CaMgTi2O6 (I-42m)

This crystal was derived from SrTiO3 (I4/mcm) by replacing 50% of the Sr by Ca in an ordered pattern, then replacing Sr by Mg.

VASP relaxed the cell in PBEsol, with PBE PAW potentials (O, Mg, Ca_sv, Ti_sv), a 520 eV cutoff, Gaussian smearing of 0.02 eV. That geometry also served for MS2 (VASP). A copy was also relaxed with the machine-learned potential MACE-MPA-0.

Computing times, on virtual CPUs of a shared server
Method | k-points | One run
PBEsol (VASP) | 6×6×6 | 2.1 min on 1 CPU
MS2 (VASP) | 6×6×6 | 5.2 min on 1 CPU
MACE-MPA-0 | n/a | under 1 s on 1 CPU
One run is the wall time to compute the 10-atom cell from scratch, at fixed geometry with those k-points, plus any analysis of its bands, orbitals and charges, which differs between methods.

A machine-learned potential finds that this structure, once disturbed, distorts and gains at least 60 meV per atom.

The crystal is tetragonal (I-42m). Its primitive cell in fractional coordinates:
a, b, c = 5.341, 5.341, 5.341 Å; α, β, γ = 120.86°, 120.86°, 88.52°
O 0.8459 0.3459 0.1482
O 0.3023 0.1541 0.5
O 0.6541 0.8023 0.5
O 0.1977 0.6977 0.8518
O 0.75 0.75 0
O 0.25 0.25 0
Ti 0 0 0
Ti 0.5 0.5 0
Ca 0.75 0.25 0.5
Mg 0.25 0.75 0.5

Mg has 8 O at 2.18 to 2.64 Å.

At 0 K, MACE-MPA-0 finds it unstable, with imaginary vibration at the zone centre (down to 204i cm⁻¹).

Method | Band gap (eV) | Formation energy (eV/atom) | Volume per atom (Å³) | Harmonic-mean hole mass (m_e)
PBEsol | 2.31 | −3.062 | 10.63 | 0.89
MACE-MPA-0 | n/a | −3.073 | 11.04 | n/a
MS2 | 2.73 | n/a | n/a | 0.92

In PBEsol the gap is indirect; the valence edge is mainly O p; the conduction edge is mainly Ti d.